Relaxed structures: CaWO4

In CaWO4, one W atom in 4 was replaced by Mn or Sb. All runs used one cell of 24 atoms, in which the atoms and the lattice relaxed.

Mn substituting for W in CaWO4 (C2/c), 1 in 4, spin-polarized, relaxed in r2SCAN:
24
Lattice="-2.5985 -2.5969 5.721 2.5985 2.5969 5.721 -5.1966 5.1935 0" pbc="T T T"
O -1.326 0.778 1.857
O -3.76 4.441 1.985
Ca -5.197 2.597 2.908
Mn -2.598 5.194 2.878
O -1.823 -1.274 3.824
O -3.374 1.274 3.824
O -1.845 4.035 3.778
O -3.351 6.352 3.778
O -0.752 1.275 4.706
O -4.436 3.87 4.813
W -5.187 0.005 5.722
W -0.01 -0.005 5.722
Ca -7.78 2.59 5.718
Ca -2.613 2.603 5.718
O -1.33 -0.756 6.647
O -3.867 0.756 6.647
O -1.27 4.431 6.72
O -3.926 5.956 6.72
O -1.272 1.818 7.578
O -4.035 3.349 7.706
Ca -2.598 0 8.535
W 0 2.597 8.562
O -1.846 1.321 10.426
O -3.359 3.92 10.534

Mn substituting for W in CaWO4 (C2/c), 1 in 4, spin-polarized, relaxed in PBEsol (doubtful: it relaxed to a cell whose proportions differ from the given one's by over 8%):
24
Lattice="-2.5877 -2.5869 5.6832 2.5877 2.5869 5.6832 -5.1773 5.1757 0" pbc="T T T"
O -1.318 0.786 1.832
O -3.748 4.414 1.968
Ca -5.177 2.588 2.89
Mn -2.589 5.175 2.862
O -1.805 -1.271 3.807
O -3.371 1.272 3.807
O -1.826 4.021 3.765
O -3.352 6.33 3.765
O -0.76 1.274 4.66
O -4.412 3.85 4.777
W -5.165 0.005 5.683
W -0.012 -0.004 5.683
Ca -7.75 2.582 5.679
Ca -2.604 2.594 5.679
O -1.332 -0.761 6.609
O -3.844 0.762 6.609
O -1.268 4.407 6.686
O -3.911 5.944 6.686
O -1.27 1.802 7.515
O -4.018 3.349 7.651
Ca -2.588 0 8.477
W 0 2.587 8.504
O -1.828 1.313 10.344
O -3.354 3.914 10.46

Sb substituting for W in CaWO4 (C2/c), 1 in 4, spin-polarized, relaxed in r2SCAN (doubtful):
24
Lattice="-2.5906 -2.6336 5.6099 2.5906 2.6336 5.6099 -5.2619 5.3481 0" pbc="T T T"
O -3.946 4.442 1.805
O -1.36 0.819 1.852
W -2.611 0.02 2.845
Ca -0.02 2.654 2.808
Sb -2.651 5.328 2.879
O -1.766 -1.251 3.789
O -3.456 1.292 3.789
O -1.676 4.042 3.855
O -3.627 6.613 3.855
O -0.881 1.271 4.644
O -4.389 4.064 4.604
W -5.221 5.368 5.541
Ca -2.587 -2.627 5.611
Ca -2.635 2.667 5.611
O -1.188 -0.793 6.556
O -4.034 0.834 6.556
O -1.285 4.476 6.574
O -4.017 6.179 6.574
O -3.947 3.58 7.415
O -1.271 1.855 7.462
Ca -2.651 5.328 8.394
O -3.504 3.958 10.214
O -1.75 1.403 10.254
W -2.672 2.654 11.151

Sb substituting for W in CaWO4 (C2/c), 1 in 4, spin-polarized, relaxed in PBEsol (doubtful: it relaxed to a cell whose proportions differ from the given one's by over 8%):
24
Lattice="-2.5455 -2.6187 5.5628 2.5455 2.6187 5.5628 -5.2429 5.3891 0" pbc="T T T"
O -1.354 0.833 1.842
O -3.936 4.461 1.779
W -2.583 0.038 2.862
Sb -2.659 5.351 2.877
O -1.702 -1.244 3.78
O -3.465 1.32 3.78
O -1.635 4.075 3.852
O -3.684 6.627 3.852
O -4.332 4.093 4.546
O -0.919 1.275 4.583
W -5.194 5.412 5.456
Ca -2.632 2.687 5.581
Ca -7.778 2.778 5.581
O -1.167 -0.787 6.497
O -4 0.862 6.497
O -1.298 4.477 6.52
O -4.021 6.225 6.52
O -3.928 3.623 7.342
O -1.268 1.861 7.405
Ca -2.583 0.038 8.333
Ca -2.659 5.351 8.314
O -1.702 1.419 10.146
O -3.532 3.99 10.109
W -2.67 2.672 11.019
